Relaxed structures: ZnSnAs2

In ZnSnAs2, one Zn atom in 8 was replaced by Be, Rh or Ta. All runs used one cell of 32 atoms, in which the atoms and the lattice relaxed.

Be substituting for Zn in ZnSnAs2 (I-42d), 1 in 8, relaxed in r2SCAN:
{"group": "I-4", "cell": {"a": 8.255, "c": 23.387}, "sites": [["As", "8g", 0.0106, 0.7265, 0.3084], ["As", "8g", 0.0113, 0.235, 0.5644], ["As", "8g", 0.0117, 0.7385, 0.8129], ["As", "8g", 0.0129, 0.2401, 0.0617], ["Be", "2c", 0, 0.5, 0.25], ["Sn", "4e", 0, 0, 0.2496], ["Sn", "4f", 0, 0.5, 0.5024], ["Sn", "8g", 0.2464, 0.747, 0.1259], ["Zn", "2a", 0, 0, 0], ["Zn", "2b", 0, 0, 0.5], ["Zn", "2d", 0, 0.5, 0.75], ["Zn", "8g", 0.245, 0.7475, 0.3735]]}

Be substituting for Zn in ZnSnAs2 (I-42d), 1 in 8, relaxed in PBEsol:
{"group": "I-4", "cell": {"a": 8.224, "c": 23.297}, "sites": [["As", "8g", 0.0115, 0.7249, 0.3082], ["As", "8g", 0.0126, 0.2335, 0.5645], ["As", "8g", 0.0131, 0.7372, 0.813], ["As", "8g", 0.0143, 0.2391, 0.0617], ["Be", "2c", 0, 0.5, 0.25], ["Sn", "4e", 0, 0, 0.2494], ["Sn", "4f", 0, 0.5, 0.5026], ["Sn", "8g", 0.2462, 0.7468, 0.1259], ["Zn", "2a", 0, 0, 0], ["Zn", "2b", 0, 0, 0.5], ["Zn", "2d", 0, 0.5, 0.75], ["Zn", "8g", 0.2442, 0.7473, 0.3734]]}

Be substituting for Zn in ZnSnAs2 (I-42d), 1 in 8, relaxed in r2SCAN+D3(BJ):
{"group": "I-4", "cell": {"a": 8.21, "c": 23.261}, "sites": [["As", "8g", 0.0108, 0.7261, 0.3083], ["As", "8g", 0.0116, 0.2346, 0.5644], ["As", "8g", 0.012, 0.7383, 0.813], ["As", "8g", 0.0133, 0.24, 0.0617], ["Be", "2c", 0, 0.5, 0.25], ["Sn", "4e", 0, 0, 0.2496], ["Sn", "4f", 0, 0.5, 0.5025], ["Sn", "8g", 0.2462, 0.7469, 0.1259], ["Zn", "2a", 0, 0, 0], ["Zn", "2b", 0, 0, 0.5], ["Zn", "2d", 0, 0.5, 0.75], ["Zn", "8g", 0.2448, 0.7474, 0.3734]]}

Be substituting for Zn in ZnSnAs2 (I-42d), 1 in 8, relaxed in HSE12s:
{"group": "I-4", "cell": {"a": 8.269, "c": 23.459}, "sites": [["As", "8g", 0.0084, 0.7276, 0.308], ["As", "8g", 0.0088, 0.2371, 0.5645], ["As", "8g", 0.0095, 0.7408, 0.813], ["As", "8g", 0.0107, 0.2425, 0.0617], ["Be", "2c", 0, 0.5, 0.25], ["Sn", "4e", 0, 0, 0.2495], ["Sn", "4f", 0, 0.5, 0.5025], ["Sn", "8g", 0.246, 0.7467, 0.126], ["Zn", "2a", 0, 0, 0], ["Zn", "2b", 0, 0, 0.5], ["Zn", "2d", 0, 0.5, 0.75], ["Zn", "8g", 0.2448, 0.7474, 0.3734]]}

Rh substituting for Zn in ZnSnAs2 (I-42d), 1 in 8, relaxed in r2SCAN:
{"group": "I-4", "cell": {"a": 8.347, "c": 23.246}, "sites": [["As", "8g", 0.0098, 0.7385, 0.8127], ["As", "8g", 0.0099, 0.2397, 0.0625], ["As", "8g", 0.0115, 0.2361, 0.5636], ["As", "8g", 0.0177, 0.7312, 0.3081], ["Rh", "2c", 0, 0.5, 0.25], ["Sn", "4e", 0, 0, 0.2494], ["Sn", "4f", 0, 0.5, 0.5012], ["Sn", "8g", 0.2451, 0.251, 0.3733], ["Zn", "2a", 0, 0, 0], ["Zn", "2b", 0, 0, 0.5], ["Zn", "2d", 0, 0.5, 0.75], ["Zn", "8g", 0.2474, 0.7523, 0.875]]}

Rh substituting for Zn in ZnSnAs2 (I-42d), 1 in 8, relaxed in PBEsol:
{"group": "I-4", "cell": {"a": 8.316, "c": 23.153}, "sites": [["As", "8g", 0.0106, 0.2385, 0.0625], ["As", "8g", 0.0106, 0.7375, 0.8125], ["As", "8g", 0.0123, 0.2349, 0.5636], ["As", "8g", 0.0208, 0.7293, 0.3082], ["Rh", "2c", 0, 0.5, 0.25], ["Sn", "4e", 0, 0, 0.2498], ["Sn", "4f", 0, 0.5, 0.5012], ["Sn", "8g", 0.244, 0.2511, 0.373], ["Zn", "2a", 0, 0, 0], ["Zn", "2b", 0, 0, 0.5], ["Zn", "2d", 0, 0.5, 0.75], ["Zn", "8g", 0.2463, 0.7522, 0.8753]]}

Rh substituting for Zn in ZnSnAs2 (I-42d), 1 in 8, relaxed in r2SCAN+D3(BJ):
{"group": "I-4", "cell": {"a": 8.3, "c": 23.112}, "sites": [["As", "8g", 0.0098, 0.7383, 0.8126], ["As", "8g", 0.0099, 0.2394, 0.0625], ["As", "8g", 0.0116, 0.2361, 0.5635], ["As", "8g", 0.0185, 0.7314, 0.3084], ["Rh", "2c", 0, 0.5, 0.25], ["Sn", "4e", 0, 0, 0.2496], ["Sn", "4f", 0, 0.5, 0.5011], ["Sn", "8g", 0.2447, 0.2509, 0.3732], ["Zn", "2a", 0, 0, 0], ["Zn", "2b", 0, 0, 0.5], ["Zn", "2d", 0, 0.5, 0.75], ["Zn", "8g", 0.2471, 0.7521, 0.8751]]}

Ta substituting for Zn in ZnSnAs2 (I-42d), 1 in 8, spin-polarized, relaxed in r2SCAN:
{"group": "I-4", "cell": {"a": 8.343, "c": 23.644}, "sites": [["As", "8g", 0.0098, 0.7377, 0.8126], ["As", "8g", 0.012, 0.2386, 0.5619], ["As", "8g", 0.0122, 0.2375, 0.0618], ["As", "8g", 0.0151, 0.7355, 0.315], ["Sn", "4e", 0, 0, 0.25], ["Sn", "4f", 0, 0.5, 0.0003], ["Sn", "8g", 0.2477, 0.249, 0.8762], ["Ta", "2c", 0, 0.5, 0.25], ["Zn", "2a", 0, 0, 0], ["Zn", "2b", 0, 0, 0.5], ["Zn", "2d", 0, 0.5, 0.75], ["Zn", "8g", 0.2421, 0.7502, 0.8767]]}

Ta substituting for Zn in ZnSnAs2 (I-42d), 1 in 8, spin-polarized, relaxed in PBEsol:
{"group": "I-4", "cell": {"a": 8.308, "c": 23.558}, "sites": [["As", "8g", 0.0107, 0.7362, 0.8127], ["As", "8g", 0.0127, 0.2372, 0.5619], ["As", "8g", 0.0136, 0.2365, 0.0617], ["As", "8g", 0.0184, 0.7341, 0.3147], ["Sn", "4e", 0, 0, 0.2497], ["Sn", "4f", 0, 0.5, 0.0001], ["Sn", "8g", 0.2484, 0.7512, 0.124], ["Ta", "2c", 0, 0.5, 0.25], ["Zn", "2a", 0, 0, 0], ["Zn", "2b", 0, 0, 0.5], ["Zn", "2d", 0, 0.5, 0.75], ["Zn", "8g", 0.2411, 0.7498, 0.877]]}

Ta substituting for Zn in ZnSnAs2 (I-42d), 1 in 8, spin-polarized, relaxed in r2SCAN+D3(BJ):
{"group": "I-4", "cell": {"a": 8.297, "c": 23.513}, "sites": [["As", "8g", 0.01, 0.7376, 0.8125], ["As", "8g", 0.0122, 0.2385, 0.5619], ["As", "8g", 0.0124, 0.2372, 0.0618], ["As", "8g", 0.0155, 0.7358, 0.3152], ["Sn", "4e", 0, 0, 0.2502], ["Sn", "4f", 0, 0.5, 0.0003], ["Sn", "8g", 0.2476, 0.2491, 0.8762], ["Ta", "2c", 0, 0.5, 0.25], ["Zn", "2a", 0, 0, 0], ["Zn", "2b", 0, 0, 0.5], ["Zn", "2d", 0, 0.5, 0.75], ["Zn", "8g", 0.2419, 0.7501, 0.8767]]}

Ta substituting for Zn in ZnSnAs2 (I-42d), 1 in 8, spin-polarized, relaxed in HSE12s (doubtful):
{"group": "I-4", "cell": {"a": 8.358, "c": 23.7}, "sites": [["As", "8g", 0.0076, 0.7405, 0.8125], ["As", "8g", 0.0094, 0.2407, 0.5623], ["As", "8g", 0.0098, 0.2403, 0.0616], ["As", "8g", 0.0115, 0.7361, 0.3149], ["Sn", "4e", 0, 0, 0.2504], ["Sn", "4f", 0, 0.5, 0.5001], ["Sn", "8g", 0.2474, 0.2484, 0.8761], ["Ta", "2c", 0, 0.5, 0.25], ["Zn", "2a", 0, 0, 0], ["Zn", "2b", 0, 0, 0.5], ["Zn", "2d", 0, 0.5, 0.75], ["Zn", "8g", 0.2428, 0.7508, 0.8763]]}
